Relaxed structures: YSc6InN8

Biaxial strain was applied to YSc6InN8 in the (001) plane. Positive strain is tensile. Indices refer to the conventional cell of the ordered crystal (Cmmm). On the tetragonal axes of the simpler crystal in which Y and In aren't told apart, (001) is of the type {110}. The atoms and the rest of the lattice relaxed, so that the only stress is the imposed one.

YSc6InN8 (Cmmm), +1.5% biaxial strain in the (001) plane, relaxed in PBE (VASP):
{"group": "Cmmm", "cell": {"a": 6.589, "b": 9.359, "c": 6.448}, "sites": [["In", "2c", 0, 0.5, 0.5], ["N", "4i", 0, 0.2577, 0], ["N", "4j", 0, 0.2382, 0.5], ["N", "8o", 0.2491, 0.5, 0.25], ["Sc", "2b", 0, 0.5, 0], ["Sc", "2d", 0, 0, 0.5], ["Sc", "8m", 0.25, 0.25, 0.2523], ["Y", "2a", 0, 0, 0]]}

YSc6InN8 (Cmmm), +3% biaxial strain in the (001) plane, relaxed in PBE (VASP):
{"group": "Cmmm", "cell": {"a": 6.687, "b": 9.498, "c": 6.407}, "sites": [["In", "2c", 0, 0.5, 0.5], ["N", "4i", 0, 0.2575, 0], ["N", "4j", 0, 0.2373, 0.5], ["N", "8o", 0.2488, 0.5, 0.2498], ["Sc", "2b", 0, 0.5, 0], ["Sc", "2d", 0, 0, 0.5], ["Sc", "8m", 0.25, 0.25, 0.2521], ["Y", "2a", 0, 0, 0]]}

YSc6InN8 (Cmmm), +4.5% biaxial strain in the (001) plane, relaxed in PBE (VASP):
{"group": "Cmmm", "cell": {"a": 6.784, "b": 9.636, "c": 6.37}, "sites": [["In", "2c", 0, 0.5, 0.5], ["N", "4i", 0, 0.2573, 0], ["N", "4j", 0, 0.2363, 0.5], ["N", "8o", 0.2484, 0.5, 0.2496], ["Sc", "2b", 0, 0.5, 0], ["Sc", "2d", 0, 0, 0.5], ["Sc", "8m", 0.25, 0.25, 0.2519], ["Y", "2a", 0, 0, 0]]}

YSc6InN8 (Cmmm), +4.5% biaxial strain in the (001) plane, other dimensions held, relaxed in PBE (VASP):
{"group": "Cmmm", "cell": {"a": 6.784, "b": 9.636, "c": 6.495}, "sites": [["In", "2c", 0, 0.5, 0.5], ["N", "4i", 0, 0.2573, 0], ["N", "4j", 0, 0.2367, 0.5], ["N", "8o", 0.2489, 0.5, 0.2495], ["Sc", "2b", 0, 0.5, 0], ["Sc", "2d", 0, 0, 0.5], ["Sc", "8m", 0.25, 0.25, 0.2521], ["Y", "2a", 0, 0, 0]]}
